Relaxed structures: Li2TaNbO6

Hydrostatic pressure was applied to Li2TaNbO6. The atoms and the lattice relaxed at each pressure.

Li2TaNbO6 (Fm-3m), at 2.5 GPa, relaxed in r2SCAN (VASP):
{"group": "Fm-3m", "cell": {"a": 7.835}, "sites": [["Li", "8c", 0.25, 0.25, 0.25], ["Nb", "4a", 0, 0, 0], ["O", "24e", 0, 0, 0.2498], ["Ta", "4b", 0, 0, 0.5]]}

Li2TaNbO6 (Fm-3m), at 2.5 GPa, relaxed in PBEsol (VASP):
{"group": "Fm-3m", "cell": {"a": 7.824}, "sites": [["Li", "8c", 0.25, 0.25, 0.25], ["Nb", "4a", 0, 0, 0], ["O", "24e", 0, 0, 0.2496], ["Ta", "4b", 0, 0, 0.5]]}

Li2TaNbO6 (Fm-3m), at 5 GPa, relaxed in r2SCAN (VASP):
{"group": "Fm-3m", "cell": {"a": 7.806}, "sites": [["Li", "8c", 0.25, 0.25, 0.25], ["Nb", "4a", 0, 0, 0], ["O", "24e", 0, 0, 0.2498], ["Ta", "4b", 0, 0, 0.5]]}

Li2TaNbO6 (Fm-3m), at 5 GPa, relaxed in PBEsol (VASP):
{"group": "Fm-3m", "cell": {"a": 7.795}, "sites": [["Li", "8c", 0.25, 0.25, 0.25], ["Nb", "4a", 0, 0, 0], ["O", "24e", 0, 0, 0.2496], ["Ta", "4b", 0, 0, 0.5]]}

Li2TaNbO6 (Fm-3m), at 7.5 GPa, relaxed in r2SCAN (VASP):
{"group": "Fm-3m", "cell": {"a": 7.778}, "sites": [["Li", "8c", 0.25, 0.25, 0.25], ["Nb", "4a", 0, 0, 0], ["O", "24e", 0, 0, 0.2497], ["Ta", "4b", 0, 0, 0.5]]}

Li2TaNbO6 (Fm-3m), at 7.5 GPa, relaxed in PBEsol (VASP):
{"group": "Fm-3m", "cell": {"a": 7.766}, "sites": [["Li", "8c", 0.25, 0.25, 0.25], ["Nb", "4a", 0, 0, 0], ["O", "24e", 0, 0, 0.2496], ["Ta", "4b", 0, 0, 0.5]]}

Li2TaNbO6 (Fm-3m), at 10 GPa, relaxed in r2SCAN (VASP):
{"group": "Fm-3m", "cell": {"a": 7.751}, "sites": [["Li", "8c", 0.25, 0.25, 0.25], ["Nb", "4a", 0, 0, 0], ["O", "24e", 0, 0, 0.2497], ["Ta", "4b", 0, 0, 0.5]]}

Li2TaNbO6 (Fm-3m), at 10 GPa, relaxed in PBEsol (VASP):
{"group": "Fm-3m", "cell": {"a": 7.739}, "sites": [["Li", "8c", 0.25, 0.25, 0.25], ["Nb", "4a", 0, 0, 0], ["O", "24e", 0, 0, 0.2496], ["Ta", "4b", 0, 0, 0.5]]}
